Relaxed structures: Bi2O3

Biaxial strain was applied to Bi2O3 in the (10-10) plane. Positive strain is tensile. The atoms and the rest of the lattice relaxed, so that the only stress is the imposed one.

Bi2O3 (P31c), relaxed in r2SCAN+rVV10+SOC (our DFT code):
{"group": "P31c", "cell": {"a": 7.736, "c": 6.035}, "sites": [["Bi", "2b", "1/3", "2/3", 0.9999], ["Bi", "6c", 0.1476, 0.8025, 0.5068], ["O", "6c", 0.0781, 0.5814, 0.203], ["O", "6c", 0.1182, 0.2497, 0.888]]}

Bi2O3 (P31c), relaxed in OFR2 (VASP):
{"group": "P31c", "cell": {"a": 7.714, "c": 6.02}, "sites": [["Bi", "2b", "1/3", "2/3", 0.9981], ["Bi", "6c", 0.1504, 0.8031, 0.5062], ["O", "6c", 0.0756, 0.5759, 0.2051], ["O", "6c", 0.1188, 0.2532, 0.887]]}

Bi2O3 (P31c), relaxed in r2SCANh+SOC (our DFT code):
{"group": "P31c", "cell": {"a": 7.816, "c": 6.1}, "sites": [["Bi", "2b", "1/3", "2/3", 0.0064], ["Bi", "6c", 0.1403, 0.8011, 0.5069], ["O", "6c", 0.0829, 0.5945, 0.2018], ["O", "6c", 0.1156, 0.2462, 0.8869]]}

Bi2O3 (P31c), relaxed in LDA (CP2K):
{"group": "P31c", "cell": {"a": 7.658, "c": 6.015}, "sites": [["Bi", "2b", "1/3", "2/3", 0.9967], ["Bi", "6c", 0.1522, 0.803, 0.508], ["O", "6c", 0.0731, 0.5728, 0.2042], ["O", "6c", 0.12, 0.2571, 0.8866]]}

Bi2O3 (P31c), -1.6% biaxial strain in the (10-10) plane, relaxed in r2SCAN (our DFT code):
{"group": "Cc", "cell": {"a": 7.678, "b": 13.613, "c": 5.99, "beta": 90.0}, "sites": [["Bi", "4a", 0.2529, 0.4035, 0.4936], ["Bi", "4a", 0.2719, 0.0725, 0.9927], ["Bi", "4a", 0.4751, 0.3276, 0.9934], ["Bi", "4a", 0.4983, 0.1682, 0.5], ["O", "4a", 0.0081, 0.1231, 0.1129], ["O", "4a", 0.185, 0.0657, 0.6118], ["O", "4a", 0.213, 0.2907, 0.7955], ["O", "4a", 0.3079, 0.4408, 0.1121], ["O", "4a", 0.3279, 0.2529, 0.2966], ["O", "4a", 0.4599, 0.0411, 0.2984]]}

Bi2O3 (P31c), -1.6% biaxial strain in the (10-10) plane, relaxed in PBEsol (our DFT code):
{"group": "Cc", "cell": {"a": 7.57, "b": 13.427, "c": 5.912, "beta": 90.0}, "sites": [["Bi", "4a", 0.2445, 0.4051, 0.4956], ["Bi", "4a", 0.2738, 0.0771, 0.9947], ["Bi", "4a", 0.4814, 0.3239, 0.995], ["Bi", "4a", 0.4986, 0.1684, 0.5069], ["O", "4a", 0.0068, 0.1258, 0.1121], ["O", "4a", 0.1895, 0.0666, 0.6107], ["O", "4a", 0.21, 0.2828, 0.7919], ["O", "4a", 0.3049, 0.4389, 0.1111], ["O", "4a", 0.3174, 0.2471, 0.2931], ["O", "4a", 0.4732, 0.0386, 0.296]]}

Bi2O3 (P31c), -1.6% biaxial strain in the (10-10) plane, relaxed in HSE06 (our DFT code):
{"group": "Cc", "cell": {"a": 7.724, "b": 13.664, "c": 6.017, "beta": 90.0}, "sites": [["Bi", "4a", 0.2579, 0.4023, 0.492], ["Bi", "4a", 0.2707, 0.0698, 0.9914], ["Bi", "4a", 0.4715, 0.3299, 0.9921], ["Bi", "4a", 0.4985, 0.168, 0.4959], ["O", "4a", 0.0088, 0.1217, 0.1137], ["O", "4a", 0.1825, 0.0654, 0.613], ["O", "4a", 0.2142, 0.2953, 0.7974], ["O", "4a", 0.3096, 0.4418, 0.1131], ["O", "4a", 0.3346, 0.256, 0.2987], ["O", "4a", 0.4517, 0.0427, 0.2998]]}

Bi2O3 (P31c), -1.6% biaxial strain in the (10-10) plane, relaxed in r2SCANh+SOC (our DFT code):
{"group": "Cc", "cell": {"a": 7.692, "b": 13.635, "c": 6.001, "beta": 90.0}, "sites": [["Bi", "4a", 0.2558, 0.4026, 0.4919], ["Bi", "4a", 0.2716, 0.0707, 0.9913], ["Bi", "4a", 0.4724, 0.3288, 0.9922], ["Bi", "4a", 0.4983, 0.1681, 0.4978], ["O", "4a", 0.0072, 0.1217, 0.1123], ["O", "4a", 0.1832, 0.0644, 0.6122], ["O", "4a", 0.2141, 0.2938, 0.798], ["O", "4a", 0.3103, 0.441, 0.1121], ["O", "4a", 0.3323, 0.255, 0.2985], ["O", "4a", 0.4548, 0.0421, 0.3007]]}

Bi2O3 (P31c), -1.6% biaxial strain in the (10-10) plane, relaxed in LDA (CP2K):
{"group": "Cc", "cell": {"a": 7.535, "b": 13.391, "c": 5.917, "beta": 90.0}, "sites": [["Bi", "4a", 0.2452, 0.4046, 0.4929], ["Bi", "4a", 0.2749, 0.0766, 0.9922], ["Bi", "4a", 0.4809, 0.3237, 0.9928], ["Bi", "4a", 0.4986, 0.1685, 0.5068], ["O", "4a", 0.0082, 0.1272, 0.1129], ["O", "4a", 0.1906, 0.0677, 0.6114], ["O", "4a", 0.2117, 0.2829, 0.7933], ["O", "4a", 0.3024, 0.4386, 0.1111], ["O", "4a", 0.3163, 0.2488, 0.2957], ["O", "4a", 0.4713, 0.0379, 0.298]]}

Bi2O3 (P31c), -0.8% biaxial strain in the (10-10) plane, relaxed in r2SCAN (our DFT code):
{"group": "Cc", "cell": {"a": 7.741, "b": 13.562, "c": 6.038, "beta": 90.0}, "sites": [["Bi", "4a", 0.2553, 0.4022, 0.4935], ["Bi", "4a", 0.2708, 0.0721, 0.9931], ["Bi", "4a", 0.4739, 0.3285, 0.9934], ["Bi", "4a", 0.4992, 0.1674, 0.4981], ["O", "4a", 0.0083, 0.1237, 0.1132], ["O", "4a", 0.1838, 0.0661, 0.6126], ["O", "4a", 0.2133, 0.2924, 0.7961], ["O", "4a", 0.3085, 0.4414, 0.1127], ["O", "4a", 0.3312, 0.2535, 0.2968], ["O", "4a", 0.4558, 0.0407, 0.2974]]}

Bi2O3 (P31c), -0.8% biaxial strain in the (10-10) plane, relaxed in PBEsol (our DFT code):
{"group": "Cc", "cell": {"a": 7.631, "b": 13.374, "c": 5.96, "beta": 90.0}, "sites": [["Bi", "4a", 0.2472, 0.4033, 0.4948], ["Bi", "4a", 0.2733, 0.0765, 0.9943], ["Bi", "4a", 0.4795, 0.3248, 0.9946], ["Bi", "4a", 0.4993, 0.1675, 0.5051], ["O", "4a", 0.0072, 0.1265, 0.1124], ["O", "4a", 0.1883, 0.067, 0.6116], ["O", "4a", 0.2108, 0.2848, 0.7932], ["O", "4a", 0.3052, 0.4395, 0.1119], ["O", "4a", 0.3208, 0.2483, 0.294], ["O", "4a", 0.4685, 0.0381, 0.2951]]}

Bi2O3 (P31c), -0.8% biaxial strain in the (10-10) plane, relaxed in HSE06 (our DFT code):
{"group": "Cc", "cell": {"a": 7.787, "b": 13.629, "c": 6.065, "beta": 90.0}, "sites": [["Bi", "4a", 0.2604, 0.4013, 0.4924], ["Bi", "4a", 0.2693, 0.0693, 0.9922], ["Bi", "4a", 0.4704, 0.3308, 0.9924], ["Bi", "4a", 0.4993, 0.1673, 0.4936], ["O", "4a", 0.009, 0.1223, 0.1141], ["O", "4a", 0.1812, 0.0658, 0.6136], ["O", "4a", 0.2145, 0.2973, 0.7976], ["O", "4a", 0.3102, 0.4425, 0.1137], ["O", "4a", 0.3381, 0.2565, 0.2984], ["O", "4a", 0.4476, 0.0425, 0.2988]]}

Bi2O3 (P31c), -0.8% biaxial strain in the (10-10) plane, relaxed in r2SCANh+SOC (our DFT code):
{"group": "Cc", "cell": {"a": 7.754, "b": 13.585, "c": 6.05, "beta": 90.0}, "sites": [["Bi", "4a", 0.2581, 0.4015, 0.4923], ["Bi", "4a", 0.2704, 0.0704, 0.992], ["Bi", "4a", 0.4715, 0.3296, 0.9924], ["Bi", "4a", 0.4992, 0.1674, 0.4958], ["O", "4a", 0.0073, 0.1224, 0.1128], ["O", "4a", 0.1821, 0.0648, 0.6127], ["O", "4a", 0.2142, 0.2955, 0.7982], ["O", "4a", 0.311, 0.4415, 0.1126], ["O", "4a", 0.3354, 0.2554, 0.2986], ["O", "4a", 0.4508, 0.0417, 0.2995]]}

Bi2O3 (P31c), -0.8% biaxial strain in the (10-10) plane, relaxed in LDA (CP2K):
{"group": "Cc", "cell": {"a": 7.596, "b": 13.328, "c": 5.966, "beta": 90.0}, "sites": [["Bi", "4a", 0.2473, 0.4029, 0.4924], ["Bi", "4a", 0.274, 0.0763, 0.9919], ["Bi", "4a", 0.4791, 0.3246, 0.9924], ["Bi", "4a", 0.4993, 0.1677, 0.5051], ["O", "4a", 0.0084, 0.1279, 0.1131], ["O", "4a", 0.1896, 0.0681, 0.6122], ["O", "4a", 0.2126, 0.2846, 0.7947], ["O", "4a", 0.3027, 0.4393, 0.1122], ["O", "4a", 0.3196, 0.2496, 0.2961], ["O", "4a", 0.4674, 0.0374, 0.2966]]}

Bi2O3 (P31c), +0.8% biaxial strain in the (10-10) plane, relaxed in r2SCAN (our DFT code):
{"group": "Cc", "cell": {"a": 7.866, "b": 13.472, "c": 6.136, "beta": 90.0}, "sites": [["Bi", "4a", 0.0008, 0.334, 0.5062], ["Bi", "4a", 0.26, 0.4001, 0.0059], ["Bi", "4a", 0.2682, 0.0713, 0.5055], ["Bi", "4a", 0.4717, 0.3302, 0.5058], ["O", "4a", 0.0087, 0.1253, 0.3866], ["O", "4a", 0.1811, 0.0669, 0.8858], ["O", "4a", 0.214, 0.2962, 0.7031], ["O", "4a", 0.3096, 0.4427, 0.386], ["O", "4a", 0.338, 0.2544, 0.204], ["O", "4a", 0.4479, 0.0399, 0.2042]]}

Bi2O3 (P31c), +0.8% biaxial strain in the (10-10) plane, relaxed in PBEsol (our DFT code):
{"group": "Cc", "cell": {"a": 7.754, "b": 13.278, "c": 6.057, "beta": 90.0}, "sites": [["Bi", "4a", 0.0008, 0.3342, 0.0013], ["Bi", "4a", 0.2523, 0.4004, 0.4941], ["Bi", "4a", 0.2715, 0.0755, 0.9945], ["Bi", "4a", 0.4761, 0.3267, 0.9942], ["O", "4a", 0.0078, 0.1279, 0.1127], ["O", "4a", 0.1856, 0.0677, 0.6136], ["O", "4a", 0.2124, 0.2887, 0.7953], ["O", "4a", 0.3059, 0.4409, 0.1134], ["O", "4a", 0.3278, 0.2498, 0.2942], ["O", "4a", 0.46, 0.037, 0.2936]]}

Bi2O3 (P31c), +0.8% biaxial strain in the (10-10) plane, relaxed in r2SCANh+SOC (our DFT code):
{"group": "Cc", "cell": {"a": 7.879, "b": 13.493, "c": 6.148, "beta": 90.0}, "sites": [["Bi", "4a", 0.0009, 0.334, 0.5087], ["Bi", "4a", 0.2626, 0.3998, 0.006], ["Bi", "4a", 0.2675, 0.0698, 0.5057], ["Bi", "4a", 0.4699, 0.3312, 0.506], ["O", "4a", 0.0076, 0.1239, 0.3869], ["O", "4a", 0.1796, 0.0657, 0.8864], ["O", "4a", 0.2144, 0.299, 0.7018], ["O", "4a", 0.3123, 0.4429, 0.3864], ["O", "4a", 0.342, 0.2561, 0.2025], ["O", "4a", 0.4432, 0.0411, 0.2027]]}

Bi2O3 (P31c), +0.8% biaxial strain in the (10-10) plane, relaxed in LDA (CP2K):
{"group": "Cc", "cell": {"a": 7.719, "b": 13.204, "c": 6.062, "beta": 90.0}, "sites": [["Bi", "4a", 0.0008, 0.3343, 0.4984], ["Bi", "4a", 0.2514, 0.4002, 0.0082], ["Bi", "4a", 0.272, 0.0759, 0.5079], ["Bi", "4a", 0.4761, 0.3262, 0.5081], ["O", "4a", 0.0085, 0.1293, 0.3864], ["O", "4a", 0.1874, 0.0689, 0.8855], ["O", "4a", 0.214, 0.2882, 0.7032], ["O", "4a", 0.3033, 0.4406, 0.3854], ["O", "4a", 0.3264, 0.2502, 0.2048], ["O", "4a", 0.4601, 0.0358, 0.2053]]}

Bi2O3 (P31c), +1.6% biaxial strain in the (10-10) plane, relaxed in r2SCAN (our DFT code):
{"group": "Cc", "cell": {"a": 7.928, "b": 13.433, "c": 6.184, "beta": 90.0}, "sites": [["Bi", "4a", 0.0016, 0.3347, 0.5086], ["Bi", "4a", 0.2624, 0.3993, 0.0053], ["Bi", "4a", 0.2668, 0.0709, 0.5044], ["Bi", "4a", 0.4706, 0.331, 0.505], ["O", "4a", 0.0089, 0.1261, 0.3869], ["O", "4a", 0.1795, 0.0672, 0.885], ["O", "4a", 0.2144, 0.2982, 0.7028], ["O", "4a", 0.3102, 0.4435, 0.3853], ["O", "4a", 0.3416, 0.2547, 0.205], ["O", "4a", 0.444, 0.0396, 0.2048]]}

Bi2O3 (P31c), +1.6% biaxial strain in the (10-10) plane, relaxed in PBEsol (our DFT code):
{"group": "Cc", "cell": {"a": 7.816, "b": 13.235, "c": 6.105, "beta": 90.0}, "sites": [["Bi", "4a", 0.0016, 0.335, 0.9992], ["Bi", "4a", 0.2548, 0.3992, 0.4941], ["Bi", "4a", 0.2703, 0.075, 0.9948], ["Bi", "4a", 0.4745, 0.3275, 0.9943], ["O", "4a", 0.008, 0.1288, 0.1127], ["O", "4a", 0.1841, 0.068, 0.6147], ["O", "4a", 0.2131, 0.2907, 0.7963], ["O", "4a", 0.3062, 0.4417, 0.1142], ["O", "4a", 0.3314, 0.2503, 0.2937], ["O", "4a", 0.456, 0.0364, 0.293]]}

Bi2O3 (P31c), +1.6% biaxial strain in the (10-10) plane, relaxed in r2SCAN+rVV10+SOC (our DFT code):
{"group": "Cc", "cell": {"a": 7.86, "b": 13.296, "c": 6.131, "beta": 90.0}, "sites": [["Bi", "4a", 0.0017, 0.3348, 0.9962], ["Bi", "4a", 0.258, 0.3991, 0.4939], ["Bi", "4a", 0.269, 0.0732, 0.9947], ["Bi", "4a", 0.4729, 0.3289, 0.9939], ["O", "4a", 0.0067, 0.1265, 0.1122], ["O", "4a", 0.1816, 0.0666, 0.6135], ["O", "4a", 0.2132, 0.2941, 0.7978], ["O", "4a", 0.3106, 0.4421, 0.1133], ["O", "4a", 0.3361, 0.2523, 0.2963], ["O", "4a", 0.4503, 0.038, 0.2952]]}

Bi2O3 (P31c), +1.6% biaxial strain in the (10-10) plane, relaxed in OFR2 (VASP):
{"group": "Cc", "cell": {"a": 7.837, "b": 13.267, "c": 6.117, "beta": 90.0}, "sites": [["Bi", "4a", 0.0017, 0.335, 0.5021], ["Bi", "4a", 0.256, 0.3991, 0.0063], ["Bi", "4a", 0.2697, 0.0743, 0.5055], ["Bi", "4a", 0.4739, 0.3281, 0.5061], ["O", "4a", 0.008, 0.1282, 0.387], ["O", "4a", 0.1832, 0.0678, 0.8848], ["O", "4a", 0.2137, 0.2918, 0.7034], ["O", "4a", 0.3071, 0.442, 0.3854], ["O", "4a", 0.3328, 0.2511, 0.2059], ["O", "4a", 0.4539, 0.0367, 0.2065]]}

Bi2O3 (P31c), +1.6% biaxial strain in the (10-10) plane, relaxed in HSE06 (our DFT code):
{"group": "Cc", "cell": {"a": 7.976, "b": 13.552, "c": 6.212, "beta": 90.0}, "sites": [["Bi", "4a", 0.0014, 0.3345, 0.9857], ["Bi", "4a", 0.2644, 0.0678, 0.9961], ["Bi", "4a", 0.2679, 0.3995, 0.4954], ["Bi", "4a", 0.4674, 0.3336, 0.9954], ["O", "4a", 0.0102, 0.1243, 0.114], ["O", "4a", 0.1766, 0.067, 0.6155], ["O", "4a", 0.2153, 0.3038, 0.7976], ["O", "4a", 0.3121, 0.4449, 0.1153], ["O", "4a", 0.3492, 0.2581, 0.2955], ["O", "4a", 0.4355, 0.0422, 0.2963]]}

Bi2O3 (P31c), +1.6% biaxial strain in the (10-10) plane, relaxed in r2SCANh+SOC (our DFT code):
{"group": "Cc", "cell": {"a": 7.942, "b": 13.456, "c": 6.197, "beta": 90.0}, "sites": [["Bi", "4a", 0.0016, 0.3346, 0.5111], ["Bi", "4a", 0.2648, 0.3991, 0.005], ["Bi", "4a", 0.266, 0.0694, 0.5042], ["Bi", "4a", 0.469, 0.332, 0.505], ["O", "4a", 0.0079, 0.1247, 0.3871], ["O", "4a", 0.1782, 0.0662, 0.8859], ["O", "4a", 0.2147, 0.3011, 0.7018], ["O", "4a", 0.3129, 0.4436, 0.386], ["O", "4a", 0.3455, 0.2565, 0.2035], ["O", "4a", 0.4393, 0.0409, 0.2035]]}

Bi2O3 (P31c), +1.6% biaxial strain in the (10-10) plane, relaxed in LDA (CP2K):
{"group": "Cc", "cell": {"a": 7.78, "b": 13.148, "c": 6.11, "beta": 90.0}, "sites": [["Bi", "4a", 0.0016, 0.3353, 0.5003], ["Bi", "4a", 0.2535, 0.399, 0.0082], ["Bi", "4a", 0.2707, 0.0756, 0.5076], ["Bi", "4a", 0.4745, 0.327, 0.5082], ["O", "4a", 0.0085, 0.1301, 0.3864], ["O", "4a", 0.1862, 0.0693, 0.8845], ["O", "4a", 0.2149, 0.2901, 0.702], ["O", "4a", 0.3036, 0.4413, 0.3842], ["O", "4a", 0.3299, 0.2504, 0.2054], ["O", "4a", 0.4568, 0.035, 0.2062]]}

Bi2O3 (P31c), +1.6% biaxial strain in the (10-10) plane, other dimensions held, relaxed in r2SCAN (our DFT code):
{"group": "Cc", "cell": {"a": 7.928, "b": 13.516, "c": 6.184, "beta": 90.0}, "sites": [["Bi", "4a", 0.0012, 0.3343, 0.5094], ["Bi", "4a", 0.2631, 0.3997, 0.0053], ["Bi", "4a", 0.2667, 0.0701, 0.5047], ["Bi", "4a", 0.4702, 0.3315, 0.5051], ["O", "4a", 0.0093, 0.1253, 0.3863], ["O", "4a", 0.1795, 0.0671, 0.885], ["O", "4a", 0.2146, 0.2989, 0.703], ["O", "4a", 0.3102, 0.4435, 0.3853], ["O", "4a", 0.342, 0.2556, 0.2045], ["O", "4a", 0.4432, 0.0404, 0.2044]]}

Bi2O3 (P31c), +1.6% biaxial strain in the (10-10) plane, other dimensions held, relaxed in PBEsol (our DFT code):
{"group": "Cc", "cell": {"a": 7.816, "b": 13.324, "c": 6.105, "beta": 90.0}, "sites": [["Bi", "4a", 0.0011, 0.3345, 0.9984], ["Bi", "4a", 0.2556, 0.3997, 0.494], ["Bi", "4a", 0.2703, 0.0739, 0.9945], ["Bi", "4a", 0.4738, 0.328, 0.9941], ["O", "4a", 0.0084, 0.128, 0.1131], ["O", "4a", 0.1841, 0.068, 0.6146], ["O", "4a", 0.2135, 0.2915, 0.796], ["O", "4a", 0.3063, 0.4417, 0.1142], ["O", "4a", 0.3319, 0.2513, 0.2942], ["O", "4a", 0.455, 0.0374, 0.2938]]}

Bi2O3 (P31c), +1.6% biaxial strain in the (10-10) plane, other dimensions held, relaxed in HSE06 (our DFT code):
{"group": "Cc", "cell": {"a": 7.976, "b": 13.596, "c": 6.212, "beta": 90.0}, "sites": [["Bi", "4a", 0.0011, 0.3343, 0.9851], ["Bi", "4a", 0.2642, 0.0674, 0.996], ["Bi", "4a", 0.2683, 0.3997, 0.4954], ["Bi", "4a", 0.4673, 0.3339, 0.9954], ["O", "4a", 0.0105, 0.1238, 0.1144], ["O", "4a", 0.1766, 0.0669, 0.6155], ["O", "4a", 0.2154, 0.3042, 0.7975], ["O", "4a", 0.3121, 0.4449, 0.1154], ["O", "4a", 0.3495, 0.2586, 0.2958], ["O", "4a", 0.435, 0.0427, 0.2963]]}

Bi2O3 (P31c), +1.6% biaxial strain in the (10-10) plane, other dimensions held, relaxed in r2SCANh+SOC (our DFT code):
{"group": "Cc", "cell": {"a": 7.942, "b": 13.539, "c": 6.197, "beta": 90.0}, "sites": [["Bi", "4a", 0.0012, 0.3343, 0.5119], ["Bi", "4a", 0.2655, 0.3995, 0.005], ["Bi", "4a", 0.2659, 0.0687, 0.5045], ["Bi", "4a", 0.4685, 0.3325, 0.5051], ["O", "4a", 0.0082, 0.1239, 0.3866], ["O", "4a", 0.1782, 0.066, 0.8858], ["O", "4a", 0.2149, 0.3017, 0.702], ["O", "4a", 0.3129, 0.4436, 0.3859], ["O", "4a", 0.346, 0.2573, 0.2032], ["O", "4a", 0.4387, 0.0417, 0.2032]]}

Bi2O3 (P31c), +1.6% biaxial strain in the (10-10) plane, other dimensions held, relaxed in LDA (CP2K):
{"group": "Cc", "cell": {"a": 7.78, "b": 13.264, "c": 6.11, "beta": 90.0}, "sites": [["Bi", "4a", 0.001, 0.3346, 0.5014], ["Bi", "4a", 0.2546, 0.3995, 0.0083], ["Bi", "4a", 0.2708, 0.0743, 0.508], ["Bi", "4a", 0.4737, 0.3275, 0.5083], ["O", "4a", 0.0091, 0.1291, 0.3857], ["O", "4a", 0.1862, 0.0692, 0.8846], ["O", "4a", 0.2152, 0.291, 0.7025], ["O", "4a", 0.3036, 0.4414, 0.3844], ["O", "4a", 0.3304, 0.2518, 0.2047], ["O", "4a", 0.4553, 0.0363, 0.2053]]}
